Relaxed structures: GaAl5As6

One point defect at a time was put into GaAl5As6: As-on-Al antisite (site 1 of 3); Ga-on-Al antisite (site 2 of 3). The perfect cell has 48 atoms. Its lattice was held, and the atoms relaxed.

GaAl5As6 (P-4m2), relaxed in rVV10 (our DFT code):
{"group": "P-4m2", "cell": {"a": 4.074, "c": 17.234}, "sites": [["Al", "1d", 0, 0, 0.5], ["Al", "2e", 0, 0, 0.167], ["Al", "2f", 0.5, 0.5, 0.3335], ["As", "2g", 0, 0.5, 0.2502], ["As", "2g", 0, 0.5, 0.5832], ["As", "2g", 0, 0.5, 0.9158], ["Ga", "1b", 0.5, 0.5, 0]]}

A neutral As-on-Al antisite (site 1 of 3) in GaAl5As6 (P-4m2), 48-atom cell, relaxed in r2SCAN (VASP):
48
Lattice="0 8.0319 0 -8.0319 0 0 4.016 4.016 17.0008" pbc="T T T"
Ga -6.042 1.993 0.032
Ga -1.99 1.993 0.032
Ga -6.042 6.039 0.032
Ga -1.99 6.039 0.032
As -6.024 4.016 1.426
As -2.008 4.016 1.426
As -6.039 8.032 1.464
As -1.993 8.032 1.464
Al -4.016 4.016 2.838
Al 0 4.016 2.836
Al -4.016 8.032 2.848
Al 0 8.032 2.875
As -4.016 2.01 4.254
As 0 2.016 4.258
As -4.016 6.021 4.254
As 0 6.016 4.258
Al -6.026 2.009 5.666
Al -2.006 2.009 5.666
Al -6.026 6.023 5.666
Al -2.006 6.023 5.666
As -6.034 4.016 7.07
As -1.997 4.016 7.07
As -6.027 8.032 7.079
As -2.005 8.032 7.079
Al -4.016 4.016 8.451
Al 0 4.016 8.496
Al -4.016 8.032 8.488
Al 0 8.032 8.498
As -4.016 6.005 9.872
As 0 6.023 9.915
As 0 10.041 9.915
As -4.016 10.059 9.872
Al -2.025 6.007 11.304
Al 2.025 6.007 11.304
Al -2.025 10.057 11.304
Al 2.025 10.057 11.304
As -2.014 4.016 12.745
As 2.014 4.016 12.745
As -2.129 8.032 12.664
As 2.129 8.032 12.664
Al 0 4.016 14.145
Al -4.016 4.016 14.17
Al -4.016 8.032 14.194
As 0 8.032 14.164
As -4.016 6.018 15.591
As -4.016 10.046 15.591
As 0 5.918 15.663
As 0 10.145 15.663

A neutral As-on-Al antisite (site 1 of 3) in GaAl5As6 (P-4m2), 48-atom cell, relaxed in PBEsol (GPAW):
48
Lattice="0 8.0494 0 -8.0494 0 0 4.0247 4.0247 17.0223" pbc="T T T"
Ga -6.054 1.996 0.03
Ga -1.996 1.996 0.03
Ga -6.054 6.053 0.03
Ga -1.996 6.053 0.03
As -6.036 4.025 1.43
As -2.013 4.025 1.43
As -6.05 8.049 1.47
As -2 8.049 1.47
Al -4.025 4.025 2.844
Al 0 4.025 2.84
Al -4.025 8.049 2.856
Al 0 8.049 2.883
As -4.025 2.016 4.263
As 0 2.022 4.265
As -4.025 6.034 4.263
As 0 6.027 4.265
Al -6.039 2.013 5.675
Al -2.01 2.013 5.675
Al -6.039 6.036 5.675
Al -2.01 6.036 5.675
As -6.049 4.025 7.082
As -2.001 4.025 7.082
As -6.04 8.049 7.088
As -2.009 8.049 7.088
Al -4.025 4.025 8.462
Al 0 4.025 8.51
Al -4.025 8.049 8.498
Al 0 8.049 8.509
As -4.025 6.02 9.885
As 0 6.037 9.928
As -4.025 10.079 9.885
As 0 10.062 9.928
Al -2.03 6.022 11.319
Al 2.03 6.022 11.319
Al -2.03 10.077 11.319
Al 2.03 10.077 11.319
As -2.125 8.049 12.688
As 2.125 8.049 12.688
As -2.02 4.025 12.757
As 2.02 4.025 12.757
Al -4.025 4.025 14.184
Al 0 4.025 14.155
Al -4.025 8.049 14.214
As 0 8.049 14.177
As -4.025 6.029 15.607
As -4.025 10.07 15.607
As 0 5.939 15.668
As 0 10.16 15.668

A neutral Ga-on-Al antisite (site 2 of 3) in GaAl5As6 (P-4m2), 48-atom cell, relaxed in r2SCAN (VASP):
48
Lattice="0 8.0319 0 -8.0319 0 0 4.016 4.016 17.0008" pbc="T T T"
Ga -6.024 2.008 0.001
Ga -2.008 2.008 0
Ga -6.024 6.024 -0.001
Ga -2.008 6.024 0.001
As -6.024 4.016 1.419
As -2.008 4.015 1.421
As -6.024 8.031 1.419
As -2.008 8.033 1.421
Al -4.018 4.016 2.831
Al 0.002 4.016 2.831
Al -4.018 8.031 2.831
Al 0.002 8.031 2.831
As -4.013 2.008 4.246
As -0.003 2.008 4.246
As -4.015 6.024 4.248
As 0 6.024 4.248
Ga -6.024 2.008 5.667
Al -2.008 2.008 5.668
Al -6.024 6.024 5.662
Al -2.008 6.024 5.665
As -6.024 4.02 7.086
As -2.008 4.016 7.083
As -6.024 8.028 7.086
As -2.008 8.032 7.083
Al -4.015 4.014 8.5
Al -0.001 4.014 8.5
Al -4.015 8.034 8.5
Al -0.001 8.034 8.5
As -4.017 6.024 9.917
As 0.001 6.024 9.917
As -4.016 10.04 9.918
As 0 10.04 9.918
Al -2.008 6.024 11.334
Al 2.008 6.024 11.335
Al -2.008 10.04 11.336
Al 2.008 10.04 11.336
As -2.008 4.016 12.753
As 2.008 4.016 12.753
As -2.008 8.032 12.753
As 2.008 8.032 12.753
Al -4.016 4.016 14.17
Al 0 4.016 14.17
Al -4.016 8.032 14.17
Al 0 8.032 14.17
As -4.016 6.024 15.581
As 0 6.024 15.581
As -4.016 10.04 15.58
As 0 10.04 15.58

A neutral Ga-on-Al antisite (site 2 of 3) in GaAl5As6 (P-4m2), 48-atom cell, relaxed in PBEsol (GPAW):
48
Lattice="0 8.0494 0 -8.0494 0 0 4.0247 4.0247 17.0223" pbc="T T T"
Ga -6.037 2.012 0
Ga -2.012 2.012 0
Ga -6.037 6.037 -0.001
Ga -2.012 6.037 0.001
As -6.037 4.025 1.425
As -2.012 4.024 1.427
As -6.037 8.049 1.425
As -2.012 8.051 1.427
Al -4.026 4.026 2.837
Al 0.001 4.026 2.837
Al -4.026 8.049 2.837
Al 0.001 8.049 2.837
As -4.02 2.012 4.252
As -0.005 2.012 4.252
As -4.024 6.037 4.255
As 0 6.037 4.255
Ga -6.037 2.012 5.675
Al -2.012 2.012 5.677
Al -6.037 6.037 5.672
Al -2.012 6.037 5.674
As -6.037 4.03 7.097
As -2.012 4.025 7.093
As -6.037 8.044 7.097
As -2.012 8.049 7.093
Al -4.024 4.024 8.512
Al -0.001 4.024 8.512
Al -4.024 8.051 8.512
Al -0.001 8.051 8.512
As -4.025 6.037 9.929
As 0.001 6.037 9.929
As -4.024 10.062 9.93
As 0 10.062 9.93
Al -2.012 6.037 11.348
Al 2.012 6.037 11.348
Al -2.012 10.062 11.349
Al 2.012 10.062 11.348
As -2.012 4.025 12.767
As 2.012 4.025 12.766
As -2.012 8.049 12.767
As 2.012 8.049 12.766
Al -4.025 4.025 14.185
Al 0 4.025 14.185
Al -4.025 8.049 14.185
Al 0 8.049 14.185
As -4.025 6.037 15.596
As 0 6.037 15.596
As -4.025 10.062 15.596
As 0 10.062 15.596

A neutral Ga-on-Al antisite (site 2 of 3) in GaAl5As6 (P-4m2), 48-atom cell, relaxed in rVV10 (our DFT code):
48
Lattice="0 8.1489 0 -8.1489 0 0 4.0744 4.0744 17.2341" pbc="T T T"
Ga -6.112 2.037 0
Ga -2.037 2.037 0
Ga -6.112 6.112 -0.001
As -6.112 4.075 1.451
As -2.037 4.075 1.45
As -6.112 8.148 1.451
As -2.037 8.148 1.45
Al -4.075 4.077 2.876
Al 0.001 4.077 2.876
Al -4.075 8.147 2.876
Al 0.001 8.147 2.876
As -4.064 2.037 4.304
As -0.011 2.037 4.304
As -4.074 6.112 4.313
As 0 6.112 4.313
Ga -6.112 2.037 5.748
Al -6.112 6.112 5.744
Al -2.037 6.112 5.748
Al -2.037 2.037 5.751
As -6.112 4.085 7.191
As -2.037 4.075 7.183
As -6.112 8.138 7.191
As -2.037 8.149 7.183
Al -4.072 4.074 8.619
Al -0.002 4.074 8.619
Al -4.072 8.15 8.619
Al -0.002 8.15 8.619
As -4.074 6.112 10.053
As 0 6.112 10.053
As -4.074 10.186 10.053
As 0 10.186 10.053
Al -2.037 6.112 11.488
Al 2.037 6.112 11.487
Al -2.037 10.186 11.487
Al 2.037 10.186 11.487
As -2.037 4.074 12.922
As 2.037 4.075 12.922
As -2.037 8.149 12.922
As 2.037 8.149 12.922
Al -4.074 4.075 14.356
Al 0 4.075 14.356
Al -4.074 8.149 14.356
Al 0 8.149 14.356
As -4.074 6.112 15.782
As 0 6.112 15.782
As -4.074 10.186 15.781
As 0 10.186 15.781
Ga 2.037 10.186 17.232
